Relaxed structures: Ti5Si3

In Ti5Si3, one Si atom in 12 was replaced by V, Ru or Ir. All runs used one cell of 32 atoms, in which the atoms and the lattice relaxed.

V substituting for Si in Ti5Si3 (P63/mcm), 1 in 12, relaxed in r2SCAN:
{"group": "Amm2", "cell": {"a": 10.255, "b": 12.902, "c": 7.462}, "sites": [["Si", "2a", 0, 0, 0.6123], ["Si", "4c", 0.2636, 0, 0.3967], ["Si", "4d", 0, 0.1963, 0.1973], ["Si", "4e", 0.5, 0.1967, 0.1953], ["Si", "8f", 0.2477, 0.1964, 0.8054], ["Ti", "2a", 0, 0, 0.2552], ["Ti", "2b", 0.5, 0, 0.2343], ["Ti", "4c", 0.2505, 0, 0.7532], ["Ti", "4d", 0, 0.1252, 0.878], ["Ti", "4e", 0.5, 0.1195, 0.8718], ["Ti", "8f", 0.1243, 0.165, 0.5002], ["Ti", "8f", 0.2468, 0.1246, 0.1255], ["Ti", "8f", 0.3748, 0.1679, 0.5007], ["V", "2b", 0.5, 0, 0.5866]]}

V substituting for Si in Ti5Si3 (P63/mcm), 1 in 12, relaxed in PBEsol:
{"group": "Amm2", "cell": {"a": 10.154, "b": 12.829, "c": 7.417}, "sites": [["Si", "2b", 0.5, 0, 0.6112], ["Si", "4c", 0.2379, 0, 0.3966], ["Si", "4d", 0, 0.1972, 0.1958], ["Si", "4e", 0.5, 0.1966, 0.1976], ["Si", "8f", 0.2517, 0.1968, 0.8054], ["Ti", "2a", 0, 0, 0.2303], ["Ti", "2b", 0.5, 0, 0.2543], ["Ti", "4c", 0.2495, 0, 0.7541], ["Ti", "4d", 0, 0.1191, 0.8724], ["Ti", "4e", 0.5, 0.1247, 0.8783], ["Ti", "8f", 0.1249, 0.1671, 0.5015], ["Ti", "8f", 0.2527, 0.1242, 0.1252], ["Ti", "8f", 0.3754, 0.1652, 0.5004], ["V", "2a", 0, 0, 0.5846]]}

V substituting for Si in Ti5Si3 (P63/mcm), 1 in 12, relaxed in HSE06:
{"group": "Amm2", "cell": {"a": 10.241, "b": 12.836, "c": 7.429}, "sites": [["Si", "2b", 0.5, 0, 0.6127], ["Si", "4c", 0.2352, 0, 0.3968], ["Si", "4d", 0, 0.1969, 0.1956], ["Si", "4e", 0.5, 0.1961, 0.1973], ["Si", "8f", 0.2526, 0.1965, 0.8053], ["Ti", "2a", 0, 0, 0.2358], ["Ti", "2b", 0.5, 0, 0.2553], ["Ti", "4c", 0.2501, 0, 0.7537], ["Ti", "4d", 0, 0.1186, 0.8715], ["Ti", "4e", 0.5, 0.125, 0.8783], ["Ti", "8f", 0.1252, 0.168, 0.5006], ["Ti", "8f", 0.2543, 0.1241, 0.1249], ["Ti", "8f", 0.3759, 0.1648, 0.5002], ["V", "2a", 0, 0, 0.5857]]}

Ru substituting for Si in Ti5Si3 (P63/mcm), 1 in 12, relaxed in r2SCAN:
{"group": "Amm2", "cell": {"a": 10.257, "b": 12.871, "c": 7.463}, "sites": [["Ru", "2a", 0, 0, 0.5828], ["Si", "2b", 0.5, 0, 0.6114], ["Si", "4c", 0.2379, 0, 0.395], ["Si", "4d", 0, 0.1961, 0.1965], ["Si", "4e", 0.5, 0.1965, 0.1967], ["Si", "8f", 0.2515, 0.1962, 0.8056], ["Ti", "2a", 0, 0, 0.2349], ["Ti", "2b", 0.5, 0, 0.2512], ["Ti", "4c", 0.252, 0, 0.7502], ["Ti", "4d", 0, 0.1216, 0.876], ["Ti", "4e", 0.5, 0.1252, 0.8777], ["Ti", "8f", 0.125, 0.1668, 0.5033], ["Ti", "8f", 0.253, 0.1236, 0.1255], ["Ti", "8f", 0.3748, 0.1645, 0.4995]]}

Ru substituting for Si in Ti5Si3 (P63/mcm), 1 in 12, relaxed in PBEsol:
{"group": "Amm2", "cell": {"a": 10.16, "b": 12.808, "c": 7.416}, "sites": [["Ru", "2b", 0.5, 0, 0.5827], ["Si", "2a", 0, 0, 0.6105], ["Si", "4c", 0.2611, 0, 0.3953], ["Si", "4d", 0, 0.1968, 0.197], ["Si", "4e", 0.5, 0.1965, 0.1968], ["Si", "8f", 0.2488, 0.1966, 0.8055], ["Ti", "2a", 0, 0, 0.2507], ["Ti", "2b", 0.5, 0, 0.2315], ["Ti", "4c", 0.2482, 0, 0.7513], ["Ti", "4d", 0, 0.1247, 0.878], ["Ti", "4e", 0.5, 0.1212, 0.8763], ["Ti", "8f", 0.1254, 0.1647, 0.4998], ["Ti", "8f", 0.2474, 0.1234, 0.1251], ["Ti", "8f", 0.3752, 0.1664, 0.5034]]}

Ru substituting for Si in Ti5Si3 (P63/mcm), 1 in 12, relaxed in HSE06:
{"group": "Amm2", "cell": {"a": 10.244, "b": 12.789, "c": 7.439}, "sites": [["Ru", "2a", 0, 0, 0.5806], ["Si", "2b", 0.5, 0, 0.612], ["Si", "4c", 0.2367, 0, 0.3947], ["Si", "4d", 0, 0.1963, 0.1967], ["Si", "4e", 0.5, 0.1965, 0.1962], ["Si", "8f", 0.2517, 0.1961, 0.8056], ["Ti", "2a", 0, 0, 0.2375], ["Ti", "2b", 0.5, 0, 0.2489], ["Ti", "4c", 0.2529, 0, 0.75], ["Ti", "4d", 0, 0.1214, 0.8768], ["Ti", "4e", 0.5, 0.1248, 0.8786], ["Ti", "8f", 0.1251, 0.1665, 0.5043], ["Ti", "8f", 0.2541, 0.1228, 0.125], ["Ti", "8f", 0.3749, 0.1639, 0.4989]]}

Ir substituting for Si in Ti5Si3 (P63/mcm), 1 in 12, relaxed in r2SCAN:
{"group": "Amm2", "cell": {"a": 10.251, "b": 12.9, "c": 7.463}, "sites": [["Ir", "2a", 0, 0, 0.6002], ["Si", "2b", 0.5, 0, 0.6109], ["Si", "4c", 0.2386, 0, 0.3951], ["Si", "4d", 0, 0.1952, 0.1965], ["Si", "4e", 0.5, 0.1965, 0.1959], ["Si", "8f", 0.2526, 0.1961, 0.8048], ["Ti", "2a", 0, 0, 0.2372], ["Ti", "2b", 0.5, 0, 0.2491], ["Ti", "4c", 0.2477, 0, 0.7491], ["Ti", "4d", 0, 0.1235, 0.8768], ["Ti", "4e", 0.5, 0.1251, 0.877], ["Ti", "8f", 0.1253, 0.1688, 0.5012], ["Ti", "8f", 0.2525, 0.1232, 0.1257], ["Ti", "8f", 0.375, 0.1646, 0.4988]]}

Ir substituting for Si in Ti5Si3 (P63/mcm), 1 in 12, relaxed in PBEsol:
{"group": "Amm2", "cell": {"a": 10.156, "b": 12.834, "c": 7.419}, "sites": [["Ir", "2a", 0, 0, 0.5985], ["Si", "2b", 0.5, 0, 0.61], ["Si", "4c", 0.2393, 0, 0.3954], ["Si", "4d", 0, 0.1957, 0.1969], ["Si", "4e", 0.5, 0.1968, 0.1962], ["Si", "8f", 0.2523, 0.1964, 0.8046], ["Ti", "2a", 0, 0, 0.2351], ["Ti", "2b", 0.5, 0, 0.2487], ["Ti", "4c", 0.2479, 0, 0.7504], ["Ti", "4d", 0, 0.1229, 0.8775], ["Ti", "4e", 0.5, 0.1247, 0.8773], ["Ti", "8f", 0.1252, 0.1685, 0.5012], ["Ti", "8f", 0.2522, 0.123, 0.1253], ["Ti", "8f", 0.3748, 0.1647, 0.499]]}

Ir substituting for Si in Ti5Si3 (P63/mcm), 1 in 12, relaxed in HISS:
{"group": "Amm2", "cell": {"a": 10.198, "b": 12.782, "c": 7.402}, "sites": [["Ir", "2b", 0.5, 0, 0.5997], ["Si", "2a", 0, 0, 0.6123], ["Si", "4c", 0.2645, 0, 0.3957], ["Si", "4d", 0, 0.1966, 0.1953], ["Si", "4e", 0.5, 0.1946, 0.1965], ["Si", "8f", 0.2463, 0.1961, 0.8048], ["Ti", "2a", 0, 0, 0.246], ["Ti", "2b", 0.5, 0, 0.2364], ["Ti", "4c", 0.2525, 0, 0.7493], ["Ti", "4d", 0, 0.1244, 0.8788], ["Ti", "4e", 0.5, 0.1236, 0.8767], ["Ti", "8f", 0.1245, 0.1639, 0.4981], ["Ti", "8f", 0.2464, 0.1218, 0.1253], ["Ti", "8f", 0.3745, 0.1697, 0.502]]}

Ir substituting for Si in Ti5Si3 (P63/mcm), 1 in 12, relaxed in HSE06:
{"group": "Amm2", "cell": {"a": 10.232, "b": 12.832, "c": 7.434}, "sites": [["Ir", "2a", 0, 0, 0.6005], ["Si", "2b", 0.5, 0, 0.6115], ["Si", "4c", 0.237, 0, 0.3954], ["Si", "4d", 0, 0.1948, 0.1966], ["Si", "4e", 0.5, 0.1965, 0.1954], ["Si", "8f", 0.253, 0.196, 0.8049], ["Ti", "2a", 0, 0, 0.2371], ["Ti", "2b", 0.5, 0, 0.2472], ["Ti", "4c", 0.2472, 0, 0.7488], ["Ti", "4d", 0, 0.1235, 0.8769], ["Ti", "4e", 0.5, 0.1247, 0.878], ["Ti", "8f", 0.1254, 0.1692, 0.5018], ["Ti", "8f", 0.2535, 0.1223, 0.1256], ["Ti", "8f", 0.3752, 0.1643, 0.4981]]}
